Relaxed structures: CuSbS2

In CuSbS2, one Sb atom in 8 was replaced by Mn, In or Hf. All runs used one cell of 32 atoms, in which the atoms and the lattice relaxed.

Mn substituting for Sb in CuSbS2 (Pnma), 1 in 8, spin-polarized, relaxed in r2SCAN:
32
Lattice="-6.1085 -3.7702 -0.0248 6.1085 -3.7702 0.0248 0.0577 -3.7702 14.3148" pbc="T T T"
Sb 1.654 -6.598 0.999
Sb 1.675 -2.828 0.965
S -0.722 -2.828 1.445
S -0.73 -6.598 1.519
S -3.762 -4.717 2.587
Cu -1.465 -4.69 2.596
S 2.346 -4.708 2.611
Cu 4.644 -4.736 2.621
Cu -4.642 -4.738 4.686
Cu 1.466 -4.688 4.711
S 5.309 -4.855 4.8
S -0.799 -4.57 4.775
S -3.754 -6.598 5.717
S 2.121 -6.598 5.792
Sb -1.317 -6.598 6.183
Mn -1.721 -2.828 6.273
Sb 1.447 -8.469 8.01
Sb 1.447 -4.727 8.01
S 3.878 -4.785 8.441
S -2.231 -4.64 8.416
Cu -1.494 -6.598 9.49
Cu 4.708 -6.598 9.572
S -5.24 -6.598 9.671
S 0.792 -6.598 9.665
S -2.224 -6.598 11.69
S 3.887 -6.598 11.727
Cu -4.498 -6.598 11.816
Cu 1.606 -6.598 11.794
S 0.833 -8.477 12.888
S 0.833 -4.718 12.888
Sb -1.562 -8.478 13.34
Sb -1.562 -4.718 13.34

Mn substituting for Sb in CuSbS2 (Pnma), 1 in 8, spin-polarized, relaxed in PBEsol:
32
Lattice="-6.0317 -3.7328 -0.0271 6.0317 -3.7328 0.0271 0.0642 -3.7328 13.8801" pbc="T T T"
Sb 1.72 -2.8 0.824
Sb 1.685 -6.532 0.883
S -0.713 -2.8 1.343
S -0.722 -6.532 1.475
S -3.702 -4.678 2.498
S 2.33 -4.654 2.525
Cu -1.435 -4.628 2.528
Cu 4.597 -4.704 2.555
Cu -4.62 -4.713 4.537
Cu 1.412 -4.619 4.565
S 5.216 -4.909 4.722
S -0.815 -4.423 4.695
S -3.715 -6.532 5.582
S 2.137 -6.532 5.569
Sb -1.269 -6.532 6.085
Mn -1.714 -2.8 6.199
Sb 1.356 -8.385 7.67
Sb 1.356 -4.679 7.67
S 3.835 -4.75 8.097
S -2.197 -4.582 8.07
Cu -1.464 -6.532 9.175
Cu 4.671 -6.532 9.221
S -5.15 -6.532 9.364
S 0.784 -6.532 9.385
S -2.179 -6.532 11.345
S 3.866 -6.532 11.364
Cu -4.42 -6.532 11.483
Cu 1.616 -6.532 11.47
S 0.851 -8.397 12.55
S 0.851 -4.668 12.55
Sb -1.57 -8.397 13.042
Sb -1.57 -4.668 13.042

Mn substituting for Sb in CuSbS2 (Pnma), 1 in 8, spin-polarized, relaxed in r2SCAN+rVV10:
32
Lattice="-6.0714 -3.75 -0.0239 6.0714 -3.75 0.0239 0.0559 -3.75 14.1762" pbc="T T T"
Sb 1.694 -2.813 0.913
Sb 1.673 -6.563 0.952
S -0.707 -2.813 1.41
S -0.713 -6.563 1.493
S -3.73 -4.694 2.55
Cu -1.444 -4.662 2.57
S 2.341 -4.681 2.574
Cu 4.628 -4.713 2.594
Cu -4.614 -4.717 4.629
Cu 1.457 -4.658 4.653
S -0.795 -4.529 4.74
S 5.276 -4.846 4.764
S -3.725 -6.563 5.669
S 2.12 -6.563 5.726
Sb -1.291 -6.563 6.143
Mn -1.701 -2.813 6.275
Sb 1.405 -8.425 7.902
Sb 1.405 -4.7 7.902
S 3.839 -4.759 8.348
S -2.232 -4.617 8.325
Cu -1.498 -6.563 9.402
Cu 4.672 -6.563 9.473
S -5.211 -6.563 9.576
S 0.777 -6.563 9.571
S -2.212 -6.563 11.59
S 3.863 -6.563 11.62
Cu -4.475 -6.563 11.71
Cu 1.593 -6.563 11.682
S 0.823 -8.431 12.782
S 0.823 -4.694 12.782
Sb -1.574 -8.433 13.252
Sb -1.574 -4.692 13.252

In substituting for Sb in CuSbS2 (Pnma), 1 in 8, relaxed in r2SCAN:
32
Lattice="-6.1342 -3.7993 -0.0178 6.1342 -3.7993 0.0178 0.0424 -3.7993 14.3361" pbc="T T T"
Sb 1.672 -6.649 0.99
Sb 1.679 -2.85 0.959
S -0.715 -6.649 1.511
S -0.711 -2.85 1.464
Cu 4.657 -4.759 2.55
Cu -1.477 -4.739 2.532
S -3.77 -4.749 2.575
S 2.364 -4.749 2.593
Cu -4.632 -4.792 4.659
S 5.363 -4.818 4.74
S -0.771 -4.68 4.722
Cu 1.502 -4.707 4.677
S -3.793 -6.649 5.736
S 2.039 -6.649 5.827
Sb -1.373 -6.649 6.216
In -1.706 -2.85 6.263
Sb 1.422 -8.54 8.049
Sb 1.422 -4.757 8.049
S 3.862 -4.792 8.506
S -2.273 -4.706 8.489
Cu -1.51 -6.649 9.56
Cu 4.724 -6.649 9.576
S -5.278 -6.649 9.714
S 0.785 -6.649 9.688
S -2.256 -6.649 11.739
Cu 1.606 -6.649 11.822
S 3.89 -6.649 11.751
Cu -4.536 -6.649 11.865
S 0.822 -8.538 12.911
S 0.822 -4.76 12.911
Sb -1.575 -8.548 13.366
Sb -1.575 -4.75 13.366

In substituting for Sb in CuSbS2 (Pnma), 1 in 8, relaxed in PBEsol:
32
Lattice="-6.0648 -3.784 -0.0075 6.0648 -3.784 0.0075 0.019 -3.784 13.9233" pbc="T T T"
Sb 1.708 -2.838 0.816
Sb 1.715 -6.622 0.858
S -0.694 -6.622 1.429
S -0.715 -2.838 1.367
Cu -1.446 -4.722 2.425
Cu 4.618 -4.738 2.432
S -3.709 -4.734 2.485
S 2.356 -4.726 2.492
Cu -4.564 -4.766 4.546
S 5.321 -4.795 4.593
S -0.744 -4.665 4.586
Cu 1.501 -4.694 4.554
S -3.769 -6.622 5.597
S 2.069 -6.622 5.662
Sb -1.333 -6.622 6.13
In -1.599 -2.838 6.173
Sb 1.323 -8.505 7.743
Sb 1.323 -4.739 7.743
S -2.303 -4.753 8.272
S 3.762 -4.707 8.279
Cu 4.612 -6.622 9.129
Cu -1.529 -6.622 9.346
S -5.283 -6.622 9.433
S 0.731 -6.622 9.424
S 3.841 -6.622 11.378
S -2.282 -6.622 11.469
Cu 1.586 -6.622 11.51
Cu -4.537 -6.622 11.556
S 0.799 -8.499 12.585
S 0.799 -4.745 12.585
Sb -1.627 -8.534 13.088
Sb -1.627 -4.71 13.088

In substituting for Sb in CuSbS2 (Pnma), 1 in 8, relaxed in r2SCAN+rVV10:
32
Lattice="-6.097 -3.7844 -0.0127 6.097 -3.7844 0.0127 0.0307 -3.7844 14.1745" pbc="T T T"
Sb 1.694 -6.623 0.939
Sb 1.696 -2.838 0.903
S -0.697 -2.838 1.426
S -0.692 -6.623 1.484
S -3.736 -4.732 2.538
Cu -1.454 -4.719 2.5
Cu 4.643 -4.742 2.512
S 2.361 -4.729 2.55
Cu -4.599 -4.77 4.606
Cu 1.498 -4.691 4.619
S 5.333 -4.806 4.692
S -0.764 -4.655 4.679
S -3.77 -6.623 5.678
S 2.054 -6.623 5.764
Sb -1.352 -6.623 6.174
In -1.658 -2.838 6.261
Sb 1.368 -8.507 7.923
Sb 1.368 -4.738 7.923
S -2.298 -4.714 8.406
S 3.799 -4.747 8.419
Cu 4.67 -6.623 9.397
Cu -1.524 -6.623 9.482
S -5.271 -6.623 9.601
S 0.757 -6.623 9.575
S -2.264 -6.623 11.637
S 3.864 -6.623 11.606
Cu -4.534 -6.623 11.74
Cu 1.591 -6.623 11.686
S 0.801 -8.501 12.781
S 0.801 -4.744 12.781
Sb -1.598 -8.522 13.255
Sb -1.598 -4.723 13.255

Hf substituting for Sb in CuSbS2 (Pnma), 1 in 8, relaxed in r2SCAN:
32
Lattice="-6.1239 -3.7786 -0.0151 6.1239 -3.7786 0.0151 0.0366 -3.7786 14.241" pbc="T T T"
Sb 1.663 -6.613 0.999
Sb 1.683 -2.834 0.964
S -0.725 -2.834 1.417
S -0.726 -6.613 1.501
Cu -1.49 -4.697 2.546
S -3.775 -4.728 2.592
S 2.348 -4.719 2.607
Cu 4.634 -4.75 2.561
Cu -4.667 -4.763 4.672
Cu 1.457 -4.684 4.687
S 5.303 -4.895 4.768
S -0.821 -4.552 4.753
S -3.81 -6.613 5.746
S 2.182 -6.613 5.774
Sb -1.361 -6.613 6.182
Hf -1.658 -2.834 6.459
Sb 1.276 -8.554 7.953
Sb 1.276 -4.672 7.953
S 3.909 -4.805 8.279
S -2.215 -4.642 8.264
Cu -1.497 -6.613 9.439
Cu 4.736 -6.613 9.484
S 0.767 -6.613 9.596
S -5.218 -6.613 9.688
S -2.229 -6.613 11.624
S 3.886 -6.613 11.615
Cu 1.605 -6.613 11.715
Cu -4.49 -6.613 11.84
S 0.835 -8.484 12.828
S 0.835 -4.742 12.828
Sb -1.565 -8.503 13.262
Sb -1.565 -4.722 13.262

Hf substituting for Sb in CuSbS2 (Pnma), 1 in 8, relaxed in PBEsol:
32
Lattice="-6.0472 -3.7459 -0.0051 6.0472 -3.7459 0.0051 0.0134 -3.7459 13.933" pbc="T T T"
Sb 1.711 -2.809 0.841
Sb 1.7 -6.555 0.876
S -0.726 -2.809 1.337
S -0.722 -6.555 1.398
S -3.721 -4.689 2.526
Cu -1.465 -4.665 2.452
S 2.326 -4.676 2.531
Cu 4.582 -4.7 2.457
S 5.248 -4.855 4.627
Cu -4.595 -4.703 4.59
Cu 1.452 -4.662 4.595
S -0.799 -4.51 4.622
S -3.777 -6.555 5.639
S 2.176 -6.555 5.665
Sb -1.315 -6.555 6.096
Hf -1.572 -2.809 6.353
Sb 1.205 -8.484 7.729
Sb 1.205 -4.626 7.729
S 3.825 -4.743 8.104
S -2.222 -4.622 8.099
Cu -1.52 -6.555 9.226
Cu 4.635 -6.555 9.272
S 0.72 -6.555 9.403
S -5.196 -6.555 9.505
S -2.221 -6.555 11.396
S 3.803 -6.555 11.377
Cu 1.548 -6.555 11.494
Cu -4.455 -6.555 11.624
S 0.811 -8.411 12.605
S 0.811 -4.7 12.605
Sb -1.619 -8.43 13.078
Sb -1.619 -4.681 13.078

Hf substituting for Sb in CuSbS2 (Pnma), 1 in 8, relaxed in r2SCAN+rVV10:
32
Lattice="-6.0835 -3.7564 -0.012 6.0835 -3.7564 0.012 0.0293 -3.7564 14.1385" pbc="T T T"
Sb 1.699 -2.817 0.916
Sb 1.685 -6.574 0.953
S -0.711 -2.817 1.389
S -0.708 -6.574 1.465
Cu -1.469 -4.672 2.52
Cu 4.615 -4.718 2.532
S -3.744 -4.701 2.562
S 2.34 -4.69 2.574
Cu -4.626 -4.726 4.632
Cu 1.457 -4.665 4.644
S 5.273 -4.865 4.723
S -0.81 -4.526 4.711
S -3.78 -6.574 5.701
S 2.179 -6.574 5.738
Sb -1.338 -6.574 6.149
Hf -1.618 -2.817 6.434
Sb 1.239 -8.507 7.876
Sb 1.239 -4.64 7.876
S 3.857 -4.77 8.231
S -2.226 -4.621 8.219
Cu -1.518 -6.574 9.374
Cu 4.689 -6.574 9.425
S 0.743 -6.574 9.525
S -5.192 -6.574 9.626
S 3.848 -6.574 11.543
S -2.22 -6.574 11.557
Cu 1.576 -6.574 11.628
Cu -4.472 -6.574 11.767
S 0.817 -8.432 12.754
S 0.817 -4.715 12.754
Sb -1.585 -8.453 13.207
Sb -1.585 -4.694 13.207
